Relaxed structures: ZnSnO3

A uniaxial stress strained ZnSnO3 along [0001]. Positive strain is tensile. The atoms and the rest of the lattice relaxed, so that the only stress is the imposed one.

ZnSnO3 (R-3), relaxed in optB88-vdW (VASP):
{"group": "R-3", "cell": {"a": 5.364, "c": 14.163}, "sites": [["O", "18f", 0.007, 0.3053, 0.2514], ["Sn", "6c", 0, 0, 0.3507], ["Zn", "6c", 0, 0, 0.1338]]}

ZnSnO3 (R-3), +1.2% uniaxial strain along [0001], relaxed in HSE06 (our DFT code):
{"group": "R-3", "cell": {"a": 5.281, "c": 14.287}, "sites": [["O", "18f", 0.0089, 0.3075, 0.2529], ["Sn", "6c", 0, 0, 0.3491], ["Zn", "6c", 0, 0, 0.1353]]}

ZnSnO3 (R-3), +1.2% uniaxial strain along [0001], relaxed in PBEsol (our DFT code):
{"group": "R-3", "cell": {"a": 5.294, "c": 14.193}, "sites": [["O", "18f", 0.0064, 0.305, 0.2515], ["Sn", "6c", 0, 0, 0.3503], ["Zn", "6c", 0, 0, 0.1357]]}

ZnSnO3 (R-3), +1.2% uniaxial strain along [0001], relaxed in r2SCAN (our DFT code):
{"group": "R-3", "cell": {"a": 5.286, "c": 14.228}, "sites": [["O", "18f", 0.0074, 0.7011, 0.2522], ["Sn", "6c", 0, 0, 0.3497], ["Zn", "6c", 0, 0, 0.1358]]}

ZnSnO3 (R-3), +1.2% uniaxial strain along [0001], relaxed in optB88-vdW (VASP):
{"group": "R-3", "cell": {"a": 5.351, "c": 14.332}, "sites": [["O", "18f", 0.0071, 0.7016, 0.2517], ["Sn", "6c", 0, 0, 0.3502], ["Zn", "6c", 0, 0, 0.1344]]}

ZnSnO3 (R-3), +1.2% uniaxial strain along [0001], relaxed in r2SCAN+rVV10 (our DFT code):
{"group": "R-3", "cell": {"a": 5.275, "c": 14.151}, "sites": [["O", "18f", 0.0071, 0.7013, 0.2519], ["Sn", "6c", 0, 0, 0.3502], ["Zn", "6c", 0, 0, 0.1361]]}

ZnSnO3 (R-3), +1.2% uniaxial strain along [0001], relaxed in HISS (our DFT code):
{"group": "R-3", "cell": {"a": 5.246, "c": 14.201}, "sites": [["O", "18f", 0.0091, 0.701, 0.2533], ["Sn", "6c", 0, 0, 0.349], ["Zn", "6c", 0, 0, 0.1348]]}

ZnSnO3 (R-3), +1.2% uniaxial strain along [0001], relaxed in WC (SIESTA):
{"group": "R-3", "cell": {"a": 5.341, "c": 14.154}, "sites": [["O", "18f", 0.0044, 0.301, 0.2502], ["Sn", "6c", 0, 0, 0.3531], ["Zn", "6c", 0, 0, 0.1359]]}

ZnSnO3 (R-3), +2.4% uniaxial strain along [0001], relaxed in HSE06 (our DFT code):
{"group": "R-3", "cell": {"a": 5.269, "c": 14.457}, "sites": [["O", "18f", 0.009, 0.7012, 0.2533], ["Sn", "6c", 0, 0, 0.3485], ["Zn", "6c", 0, 0, 0.1355]]}

ZnSnO3 (R-3), +2.4% uniaxial strain along [0001], relaxed in PBEsol (our DFT code):
{"group": "R-3", "cell": {"a": 5.28, "c": 14.362}, "sites": [["O", "18f", 0.0064, 0.7012, 0.2518], ["Sn", "6c", 0, 0, 0.3498], ["Zn", "6c", 0, 0, 0.1364]]}

ZnSnO3 (R-3), +2.4% uniaxial strain along [0001], relaxed in r2SCAN (our DFT code):
{"group": "R-3", "cell": {"a": 5.273, "c": 14.397}, "sites": [["O", "18f", 0.0075, 0.7008, 0.2525], ["Sn", "6c", 0, 0, 0.3492], ["Zn", "6c", 0, 0, 0.1363]]}

ZnSnO3 (R-3), +2.4% uniaxial strain along [0001], relaxed in optB88-vdW (VASP):
{"group": "R-3", "cell": {"a": 5.337, "c": 14.502}, "sites": [["O", "18f", 0.0071, 0.3057, 0.2521], ["Sn", "6c", 0, 0, 0.3496], ["Zn", "6c", 0, 0, 0.135]]}

ZnSnO3 (R-3), +2.4% uniaxial strain along [0001], relaxed in r2SCAN+rVV10 (our DFT code):
{"group": "R-3", "cell": {"a": 5.262, "c": 14.319}, "sites": [["O", "18f", 0.0071, 0.306, 0.2522], ["Sn", "6c", 0, 0, 0.3497], ["Zn", "6c", 0, 0, 0.1368]]}

ZnSnO3 (R-3), +2.4% uniaxial strain along [0001], relaxed in HISS (our DFT code):
{"group": "R-3", "cell": {"a": 5.234, "c": 14.37}, "sites": [["O", "18f", 0.0092, 0.3085, 0.2537], ["Sn", "6c", 0, 0, 0.3484], ["Zn", "6c", 0, 0, 0.1349]]}

ZnSnO3 (R-3), +2.4% uniaxial strain along [0001], relaxed in WC (SIESTA):
{"group": "R-3", "cell": {"a": 5.326, "c": 14.322}, "sites": [["O", "18f", 0.0042, 0.7032, 0.2505], ["Sn", "6c", 0, 0, 0.3527], ["Zn", "6c", 0, 0, 0.1367]]}

ZnSnO3 (R-3), +3.6% uniaxial strain along [0001], relaxed in HSE06 (our DFT code):
{"group": "R-3", "cell": {"a": 5.258, "c": 14.626}, "sites": [["O", "18f", 0.0091, 0.3083, 0.2536], ["Sn", "6c", 0, 0, 0.3479], ["Zn", "6c", 0, 0, 0.1355]]}

ZnSnO3 (R-3), +3.6% uniaxial strain along [0001], relaxed in PBEsol (our DFT code):
{"group": "R-3", "cell": {"a": 5.267, "c": 14.53}, "sites": [["O", "18f", 0.0065, 0.7009, 0.2521], ["Sn", "6c", 0, 0, 0.3493], ["Zn", "6c", 0, 0, 0.1369]]}

ZnSnO3 (R-3), +3.6% uniaxial strain along [0001], relaxed in r2SCAN (our DFT code):
{"group": "R-3", "cell": {"a": 5.261, "c": 14.566}, "sites": [["O", "18f", 0.0075, 0.307, 0.2528], ["Sn", "6c", 0, 0, 0.3487], ["Zn", "6c", 0, 0, 0.1367]]}

ZnSnO3 (R-3), +3.6% uniaxial strain along [0001], relaxed in optB88-vdW (VASP):
{"group": "R-3", "cell": {"a": 5.325, "c": 14.672}, "sites": [["O", "18f", 0.0072, 0.7011, 0.2524], ["Sn", "6c", 0, 0, 0.3491], ["Zn", "6c", 0, 0, 0.1354]]}

ZnSnO3 (R-3), +3.6% uniaxial strain along [0001], relaxed in r2SCAN+rVV10 (our DFT code):
{"group": "R-3", "cell": {"a": 5.249, "c": 14.487}, "sites": [["O", "18f", 0.0071, 0.7007, 0.2525], ["Sn", "6c", 0, 0, 0.3492], ["Zn", "6c", 0, 0, 0.1373]]}

ZnSnO3 (R-3), +3.6% uniaxial strain along [0001], relaxed in HISS (our DFT code):
{"group": "R-3", "cell": {"a": 5.224, "c": 14.538}, "sites": [["O", "18f", 0.0093, 0.309, 0.2541], ["Sn", "6c", 0, 0, 0.3477], ["Zn", "6c", 0, 0, 0.1348]]}

ZnSnO3 (R-3), +3.6% uniaxial strain along [0001], relaxed in WC (SIESTA):
{"group": "R-3", "cell": {"a": 5.313, "c": 14.489}, "sites": [["O", "18f", 0.0041, 0.3012, 0.2508], ["Sn", "6c", 0, 0, 0.3522], ["Zn", "6c", 0, 0, 0.1375]]}

ZnSnO3 (R-3), +3.6% uniaxial strain along [0001], other dimensions held, relaxed in HSE06 (our DFT code):
{"group": "R-3", "cell": {"a": 5.293, "c": 14.626}, "sites": [["O", "18f", 0.0097, 0.309, 0.254], ["Sn", "6c", 0, 0, 0.3475], ["Zn", "6c", 0, 0, 0.1338]]}

ZnSnO3 (R-3), +3.6% uniaxial strain along [0001], other dimensions held, relaxed in PBEsol (our DFT code):
{"group": "R-3", "cell": {"a": 5.308, "c": 14.53}, "sites": [["O", "18f", 0.0072, 0.3062, 0.2524], ["Sn", "6c", 0, 0, 0.349], ["Zn", "6c", 0, 0, 0.1354]]}

ZnSnO3 (R-3), +3.6% uniaxial strain along [0001], other dimensions held, relaxed in r2SCAN (our DFT code):
{"group": "R-3", "cell": {"a": 5.299, "c": 14.566}, "sites": [["O", "18f", 0.0082, 0.3076, 0.2531], ["Sn", "6c", 0, 0, 0.3483], ["Zn", "6c", 0, 0, 0.1352]]}

ZnSnO3 (R-3), +3.6% uniaxial strain along [0001], other dimensions held, relaxed in optB88-vdW (VASP):
{"group": "R-3", "cell": {"a": 5.364, "c": 14.672}, "sites": [["O", "18f", 0.0078, 0.3068, 0.2527], ["Sn", "6c", 0, 0, 0.3487], ["Zn", "6c", 0, 0, 0.1338]]}

ZnSnO3 (R-3), +3.6% uniaxial strain along [0001], other dimensions held, relaxed in r2SCAN+rVV10 (our DFT code):
{"group": "R-3", "cell": {"a": 5.289, "c": 14.487}, "sites": [["O", "18f", 0.0078, 0.7009, 0.2527], ["Sn", "6c", 0, 0, 0.3489], ["Zn", "6c", 0, 0, 0.1359]]}

ZnSnO3 (R-3), +3.6% uniaxial strain along [0001], other dimensions held, relaxed in HISS (our DFT code):
{"group": "R-3", "cell": {"a": 5.258, "c": 14.538}, "sites": [["O", "18f", 0.0099, 0.7001, 0.2544], ["Sn", "6c", 0, 0, 0.3473], ["Zn", "6c", 0, 0, 0.133]]}

ZnSnO3 (R-3), +3.6% uniaxial strain along [0001], other dimensions held, relaxed in WC (SIESTA):
{"group": "R-3", "cell": {"a": 5.356, "c": 14.489}, "sites": [["O", "18f", 0.0049, 0.7031, 0.251], ["Sn", "6c", 0, 0, 0.3519], ["Zn", "6c", 0, 0, 0.1363]]}
